Computed properties of Ba2SrMgS4 (P2/m)

This crystal was modelled from Ba2SrCaS4 (P2/m) by replacing Ca by Mg.

Our DFT code relaxed the cell in r2SCAN, with our DFT code's soft PAW datasets, plane waves to 500 eV, Gaussian smearing of 0.02 eV. That geometry also served for G0W0@r2SCAN (VASP). A copy was also relaxed with PBEsol (our DFT code).

Computing times, on virtual CPUs of a shared AMD EPYC server
Method | k-points | One run
r2SCAN (our DFT code) | 4×6×4 | 53 s on 1 CPU
PBEsol (our DFT code) | 4×6×4 | 34 s on 1 CPU
r2SCAN+SOC (our DFT code) | 4×6×4 | 38 s on 2 CPUs
DD-r2SCANH (our DFT code) | 2×3×2 | 43 s on 1 CPU
HSE06 (VASP) | 2×4×2 | not given
G0W0@r2SCAN (VASP) | 2×4×2 | not given
evGW@r2SCAN (VASP) | 2×2×2 | not given
One run is the wall time to compute the 8-atom cell from scratch, at fixed geometry with those k-points, plus any analysis of its bands, orbitals and charges, which differs between methods. One run of DD-r2SCANH (our DFT code) leaves out the run for its permittivity. Semilocal runs correct the energies, forces and stresses of HSE06 (VASP) for a coarse k-mesh, and a single run's time leaves them out.

A machine-learned potential finds that this structure, once disturbed, distorts and gains at least 9 meV per atom. The G0W0@r2SCAN gap is rough, as its basis and k-mesh aren't fully converged. The formation energy's elemental references include the S8 molecule. A static permittivity above about 25 can be sensitive to the pseudopotential for Ba. Programs then differ by 10 to 40%, and two that agree can share an error.

The crystal is monoclinic (P2/m). Its primitive cell in fractional coordinates:
a, b, c = 7.385, 4.278, 7.425 Å; α, β, γ = 90°, 109.35°, 90°
S 0.2562 0 0.7239
S 0.7438 0 0.2761
S 0.2737 0.5 0.2832
S 0.7263 0.5 0.7168
Mg 0.5 0 0.5
Sr 0 0.5 0.5
Ba 0 0 0
Ba 0.5 0.5 0

At 0 K, r2SCAN finds it unstable, with imaginary vibration at the zone centre (down to 46i cm⁻¹), though PBEsol finds no imaginary vibration at the zone centre.

Property | r2SCAN | G0W0@r2SCAN | PBEsol
Band gap (eV) | 2.45 | 3.55 | 1.91
Formation energy (eV/atom) | −2.142 | n/a | −1.899
Volume per atom (Å³) | 27.66 | n/a | 26.69
Mean static permittivity | n/a | n/a | 28.7

In r2SCAN the gap is indirect; the valence edge is mainly S p; the conduction edge is mainly Ba d and Sr d. evGW@r2SCAN tends to overestimate gaps. The self-consistent evGW@r2SCAN in the program VASP gives a band gap of 3.81 eV.